VPd3Au2 (Cmmm)

This crystal was modelled from TiPd3Au2 (Cmmm) by replacing Ti by V.

Method
r2SCAN: meta-GGA DFT (our DFT code), gave the structure
HSE06: hybrid DFT (our DFT code), relaxed for itself
PBEsol: plane-wave DFT (our DFT code), relaxed for itself

Computing times, on virtual CPUs of a shared Intel Xeon server
Method | k-points | One run
r2SCAN (our DFT code) | 9×9×9 | 2.1 min on 2 CPUs
PBEsol (our DFT code) | 9×9×9 | 2 min on 1 CPU
r2SCAN (our DFT code, second run) | 9×9×9 | 2.1 min on 2 CPUs
HSE06 (our DFT code) | 7×7×7 | 98 s on 8 CPUs
RPA@PBEsol (VASP) | n/a | not given
One run is the wall time to compute the 6-atom cell from scratch, at fixed geometry with those k-points, plus any analysis of its bands, orbitals and charges, which differs between methods. The RPA's time for a cell covers about twenty starts of its program, on the primitive cell and several k-meshes, which count as one run.

r2SCAN tends to overstate a metal's moments. HSE06 tends to make a metal's bands too wide and its moments too large, so a GGA is often nearer to measurement. The density of states is a broadened average over interpolated bands, and can be 20% or more from the value at the Fermi level itself. Bulk VPd3Au2 was computed with parallel spins. At its relaxed geometry under PBEsol, the lower of two antiparallel starts ends about 45 meV per magnetic atom lower, so the moment, gap and stability given are not the ground state's. That test may not hold for r2SCAN, which finds much larger moments.

Properties
Formation energy (eV/atom): r2SCAN gives −0.228, PBEsol gives −0.179
Spin moment per atom (μB): r2SCAN gives 0.35, HSE06 gives 0.46, PBEsol gives 0.21
Volume per atom (Å³): r2SCAN gives 15.63, PBEsol gives 15.07
Bulk modulus (GPa): PBEsol gives 189
Density of states at E_F (states/eV per atom): r2SCAN gives 0.59, HSE06 gives 0.27, PBEsol gives 0.89

It has no band gap in r2SCAN, and the states at the Fermi level are mainly V d and Pd d. It has none in HSE06 either.

Stability
At 0 K, r2SCAN finds no imaginary vibration at the zone centre. The RPA's numerical error is about 5 meV per atom in a crystal with a clear gap and 15 in one without (40 in a magnetic metal), or at times three times that, so it doesn't resolve smaller differences. In RPA@PBEsol (VASP), at the r2SCAN geometry and so with some strain energy, this crystal's formation energy from the elements is −0.213 eV/atom.

Structure
data_VPd3Au2
_symmetry_space_group_name_H-M 'Cmmm'
_symmetry_Int_Tables_number 65
_cell_length_a 4.008
_cell_length_b 12.099
_cell_length_c 3.868
_cell_angle_alpha 90
_cell_angle_beta 90
_cell_angle_gamma 90
loop_
_atom_site_label
_atom_site_fract_x
_atom_site_fract_y
_atom_site_fract_z
V1 0 0 0
Pd1 0 0.5 0.5
Pd2 0 0.1617 0.5
Au1 0 0.3381 0